Crystal record: IrPdNi2Si2Ge2 (Pm)

This crystal was built from PtPdNi2Ge4 (Pm; itself made from NiGe by substitution) by replacing 50% of the Ge by Si in an ordered pattern, then replacing Pt by Ir.

Method
PBEsol: plane-wave DFT, gave the structure
PET-OMat-S: machine-learned potential, relaxed for itself
r2SCAN: meta-GGA DFT, relaxed for itself

Computing times, on virtual CPUs of a shared Intel Xeon (Granite Rapids) server
Method | k-points | One run
PBEsol | 7×11×7 | 4 min on 2 CPUs
r2SCAN | 7×11×7 | 2.4 min on 2 CPUs
PET-OMat-S | n/a | 1.3 s on 1 CPU
One run is the wall time to compute the 8-atom cell from scratch, at fixed geometry with those k-points, plus any analysis of its bands, orbitals and charges, which differs between methods.

The density of states is a broadened average over interpolated bands, and can be 20% or more from the value at the Fermi level itself. The properties listed below are for a state with no moment on Ni.

Structure
The crystal is monoclinic (Pm). Its primitive cell in POSCAR format:
IrPdNi2Si2Ge2
1.0
5.3275 0 0.0072
0 3.4572 0
0.0076 0 5.989
Ni Ge Si Pd Ir
2 2 2 1 1
Direct
0.5099 0 0.6967
0.4989 0.5 0.3152
0.6643 0 0.0828
0.2016 0 0.4237
0.3171 0.5 0.9062
0.8057 0.5 0.5819
0.9994 0.5 0.1918
0.003 0 0.8018

Properties
Formation energy (eV/atom): PBEsol gives −0.506, PET-OMat-S gives −0.426, r2SCAN gives −0.426
Volume per atom (Å³): PBEsol gives 13.79, PET-OMat-S gives 14.33, r2SCAN gives 13.96
Bulk modulus (GPa): PET-OMat-S gives 151
Density of states at E_F (states/eV per atom): PBEsol gives 0.30, r2SCAN gives 0.29

It has no band gap in PBEsol.

Stability
At 0 K, PET-OMat-S finds it unstable, with imaginary vibration in a supercell of 64 atoms (down to 43i cm⁻¹).